Relaxed structures: NiAu5In4

In NiAu5In4, one In atom in 12 (next to 4 Au and 2 Ni) was replaced by Ga or Ag. All runs used one cell of 30 atoms, in which the atoms and the lattice relaxed.

NiAu5In4 (P-1), relaxed in r2SCAN (doubtful: the k-mesh, or the interpolation on it, may be too coarse):
{"group": "P-1", "cell": {"a": 3.935, "b": 5.455, "c": 9.796, "alpha": 99.14, "beta": 101.41, "gamma": 90.03}, "sites": [["Au", "1c", 0, 0.5, 0], ["Au", "2i", 0.2902, 0.8821, 0.5788], ["Au", "2i", 0.3044, 0.3889, 0.6106], ["In", "2i", 0.1246, 0.2961, 0.2485], ["In", "2i", 0.4301, 0.1733, 0.8587], ["Ni", "1a", 0, 0, 0]]}

NiAu5In4 (P-1), relaxed in PBEsol (doubtful: the k-mesh, or the interpolation on it, may be too coarse):
{"group": "P-1", "cell": {"a": 3.896, "b": 5.42, "c": 9.712, "alpha": 98.87, "beta": 101.43, "gamma": 90.14}, "sites": [["Au", "1c", 0, 0.5, 0], ["Au", "2i", 0.2904, 0.886, 0.5788], ["Au", "2i", 0.3014, 0.3912, 0.6042], ["In", "2i", 0.1242, 0.297, 0.2488], ["In", "2i", 0.4284, 0.1761, 0.8561], ["Ni", "1a", 0, 0, 0]]}

NiAu5In4 (P-1), relaxed in HSE06 (doubtful: the k-mesh, or the interpolation on it, may be too coarse):
{"group": "P-1", "cell": {"a": 3.908, "b": 5.469, "c": 9.842, "alpha": 98.76, "beta": 101.2, "gamma": 90.07}, "sites": [["Au", "1c", 0, 0.5, 0], ["Au", "2i", 0.2912, 0.8872, 0.5808], ["Au", "2i", 0.3011, 0.3917, 0.6045], ["In", "2i", 0.1242, 0.2969, 0.2473], ["In", "2i", 0.429, 0.1756, 0.8558], ["Ni", "1a", 0, 0, 0]]}

Ga substituting for In (next to 4 Au and 2 Ni) in NiAu5In4 (P-1), 1 in 12, relaxed in r2SCAN (doubtful: the k-mesh, or the interpolation on it, may be too coarse):
30
Lattice="0.8793 3.893 -5.3808 -9.6099 -1.9313 -0.0009 -0.8963 7.7751 5.3709" pbc="T T T"
In -6.639 1.924 -3.745
Au -2.996 1.952 -3.314
Au -3.208 5.839 -3.315
Au 0.386 3.763 -2.695
Au -5.566 3.89 -2.087
In -2.138 3.915 -1.552
In -2.126 7.795 -1.613
In -8.075 7.842 -0.995
In -8.106 -0.036 -0.861
In -8.171 3.905 -0.947
Au -3.948 1.936 -0.681
Au -3.969 5.857 -0.658
Au -3.912 9.72 -0.639
Ni -0.014 3.871 0.012
Ni -0.06 7.919 0.002
Ni -0.067 11.551 0.032
Au -5.692 3.899 0.621
Au -5.66 7.827 0.645
Au -5.652 -0.031 0.662
In -1.512 5.876 0.912
Ga -1.498 9.725 0.866
In -1.512 1.902 0.955
In -7.49 1.955 1.585
In -7.521 5.868 1.554
Au -4.089 5.848 2.067
Au -0.492 7.878 2.644
Au -0.448 3.911 2.679
Au -6.412 3.93 3.278
Au -6.432 7.75 3.302
In -3.003 7.75 3.811

Ga substituting for In (next to 4 Au and 2 Ni) in NiAu5In4 (P-1), 1 in 12, relaxed in PBEsol (doubtful: the k-mesh, or the interpolation on it, may be too coarse):
30
Lattice="0.8621 3.8416 -5.3456 -9.5289 -1.9151 -0.0252 -0.8725 7.6966 5.3541" pbc="T T T"
In -6.593 1.891 -3.727
Au -3.077 1.933 -3.274
Au -3.256 5.761 -3.276
Au 0.371 3.697 -2.677
Au -5.452 3.835 -2.098
In -2.103 7.691 -1.614
In -2.122 3.866 -1.537
In -8.073 3.848 -0.974
In -7.974 7.757 -1.02
In -8.003 -0.045 -0.885
Au -3.92 1.907 -0.645
Au -3.937 5.79 -0.625
Au -3.846 9.604 -0.594
Ni -0.01 3.823 0.02
Ni -0.053 7.838 0.004
Ni -0.059 11.421 0.047
Au -5.602 -0.041 0.619
Au -5.64 3.858 0.588
Au -5.607 7.746 0.615
In -1.516 5.819 0.928
Ga -1.525 9.619 0.884
In -1.526 1.877 0.971
In -7.45 5.806 1.532
In -7.415 1.933 1.571
Au -4.109 5.788 2.076
Au -9.96 1.958 2.641
Au -0.478 7.815 2.633
Au -6.281 3.899 3.24
Au -6.292 7.654 3.267
In -2.961 7.679 3.784

Ga substituting for In (next to 4 Au and 2 Ni) in NiAu5In4 (P-1), 1 in 12, relaxed in HSE06 (doubtful: the k-mesh, or the interpolation on it, may be too coarse):
30
Lattice="0.8549 3.8641 -5.3956 -9.6812 -1.9174 -0.0565 -0.8698 7.7085 5.3794" pbc="T T T"
In -6.729 1.91 -3.792
Au -3.131 1.943 -3.316
Au -3.318 5.788 -3.325
Au 0.37 3.721 -2.707
Au -5.554 3.857 -2.148
In -2.146 3.883 -1.567
In -2.13 7.721 -1.64
In -8.107 7.78 -1.06
In -8.204 3.865 -1.014
In -8.132 -0.037 -0.925
Au -3.966 1.919 -0.664
Au -3.984 5.809 -0.65
Au -3.904 9.638 -0.629
Ni -0.013 3.833 0.009
Ni -0.055 7.851 -0.009
Ni -0.064 11.465 0.017
Au -5.712 -0.035 0.593
Au -5.748 3.869 0.558
Au -5.714 7.765 0.576
In -1.543 5.831 0.916
Ga -1.54 9.645 0.852
In -1.552 1.883 0.965
In -7.549 1.939 1.549
In -7.581 5.822 1.509
Au -4.166 5.794 2.07
Au -10.113 1.963 2.625
Au -0.476 7.82 2.644
Au -6.38 3.904 3.234
Au -6.387 7.681 3.249
In -2.984 7.69 3.791

Ag substituting for In (next to 4 Au and 2 Ni) in NiAu5In4 (P-1), 1 in 12, relaxed in r2SCAN:
30
Lattice="0.8625 4.0089 -5.3528 -9.4737 -1.9821 -0.0014 -0.8924 8.0147 5.3463" pbc="T T T"
In -6.477 2.02 -3.78
Au -3.184 1.981 -3.256
Au -3.166 6.08 -3.248
Au 0.422 3.987 -2.725
Au 0.396 8.013 -2.677
Au -5.457 4.028 -2.079
In -2.127 4.007 -1.629
In -2.147 8.088 -1.478
In -8.017 0.038 -0.967
In -8.037 3.999 -0.952
In -8.102 8.052 -0.917
Au -3.884 2.022 -0.616
Au -3.899 6.013 -0.624
Au -3.961 10.037 -0.627
Ni -9.434 -1.931 -0.013
Ni -0.018 3.994 -0.013
Ni -9.45 5.988 -0.016
Au -5.568 0.025 0.643
Au -5.593 4.021 0.634
Au -5.604 8.019 0.624
In -1.465 1.996 0.932
In -1.463 6.008 0.926
Ag -1.48 10.017 0.851
In -7.374 2.007 1.562
In -7.361 6.021 1.571
Au -4.039 6.015 2.092
Au -0.461 8.034 2.634
Au -6.358 3.994 3.269
Au -6.327 8.034 3.268
In -2.999 7.99 3.818

Ag substituting for In (next to 4 Au and 2 Ni) in NiAu5In4 (P-1), 1 in 12, relaxed in PBEsol:
30
Lattice="0.8314 4.017 -5.3238 -9.2372 -1.9911 -0.0222 -0.8607 8.0623 5.3407" pbc="T T T"
In -6.286 2.022 -3.777
Au -3.144 1.982 -3.23
Au -3.161 6.101 -3.212
Au 0.402 3.99 -2.707
Au 0.386 8.045 -2.649
Au -5.257 4.039 -2.096
In -2.113 4.027 -1.606
In -2.126 8.119 -1.462
In -7.81 0.034 -0.99
In -7.839 4.013 -0.976
In -7.907 8.093 -0.927
Au -3.812 2.033 -0.598
Au -3.826 6.041 -0.591
Au -3.879 10.078 -0.583
Ni -9.201 -1.937 -0.03
Ni -0.019 4.011 -0.006
Ni -9.219 6.018 -0.02
Au -5.4 0.023 0.607
Au -5.441 4.042 0.6
Au -5.449 8.055 0.599
Ag -1.431 10.067 0.869
In -1.431 2.01 0.951
In -1.428 6.037 0.953
In -7.152 2.017 1.541
In -7.149 6.053 1.565
Au -4.004 6.048 2.109
Au -0.458 8.088 2.638
Au -6.129 4.023 3.232
Au -6.093 8.076 3.239
In -2.954 8.033 3.832

Ag substituting for In (next to 4 Au and 2 Ni) in NiAu5In4 (P-1), 1 in 12, relaxed in HSE06:
30
Lattice="0.8216 4.0444 -5.3796 -9.3357 -1.9844 -0.0401 -0.8803 8.1323 5.4031" pbc="T T T"
In -6.382 2.045 -3.846
Au -3.22 2.019 -3.266
Au -3.206 6.161 -3.245
Au 0.395 4.046 -2.732
Au 0.362 8.108 -2.673
Au -5.332 4.078 -2.131
In -2.144 4.071 -1.62
In -2.165 8.202 -1.457
In -7.911 0.071 -1.023
In -7.928 4.07 -0.99
In -8.025 8.168 -0.923
Au -3.847 2.056 -0.6
Au -3.873 6.1 -0.599
Au -3.945 10.178 -0.593
Ni -9.292 -1.919 -0.059
Ni -0.028 4.05 -0.005
Ni -9.326 6.066 -0.037
Au -5.483 0.04 0.594
Au -5.513 4.081 0.597
Au -5.534 8.133 0.597
In -1.442 2.028 0.947
Ag -1.475 10.141 0.9
In -1.453 6.082 0.957
In -7.245 2.044 1.542
In -7.238 6.107 1.557
Au -4.049 6.11 2.131
Au -0.458 8.128 2.68
Au -6.205 4.062 3.257
Au -6.188 8.156 3.262
In -2.989 8.12 3.868
